Relaxed structures: DyPd2Sn

Films of DyPd2Sn with (110) faces were cut to different thicknesses. Each has the bulk's composition, and bare surfaces. The in-plane lattice was held at the bulk's, and all atoms relaxed.

The (110) surface of DyPd2Sn (Fm-3m), 7.1 Å film, spin-polarized, relaxed in PBEsol:
12
Lattice="4.7303 0 0 0 6.6897 0 0 0 17.7299" pbc="T T F"
Dy 2.365 3.345 6.328
Sn 2.365 0 6.577
Pd 0 1.546 6.639
Pd 0 5.144 6.639
Dy 0 0 8.865
Pd 2.365 1.843 8.865
Sn 0 3.345 8.865
Pd 2.365 4.847 8.865
Pd 0 1.546 11.091
Pd 0 5.144 11.091
Sn 2.365 0 11.153
Dy 2.365 3.345 11.402

The (110) surface of DyPd2Sn (Fm-3m), 9.5 Å film, spin-polarized, relaxed in PBEsol:
16
Lattice="4.7303 0 0 0 6.6897 0 0 0 20.0949" pbc="T T F"
Dy 2.365 3.345 6.106
Sn 2.365 0 6.481
Pd 0 1.46 6.648
Pd 0 5.23 6.648
Pd 2.365 1.866 8.5
Pd 2.365 4.824 8.5
Sn 0 3.345 8.682
Dy 0 0 9.05
Dy 2.365 3.345 11.045
Sn 2.365 0 11.413
Pd 0 1.479 11.595
Pd 0 5.211 11.595
Pd 2.365 1.885 13.447
Pd 2.365 4.805 13.447
Sn 0 3.345 13.614
Dy 0 0 13.989
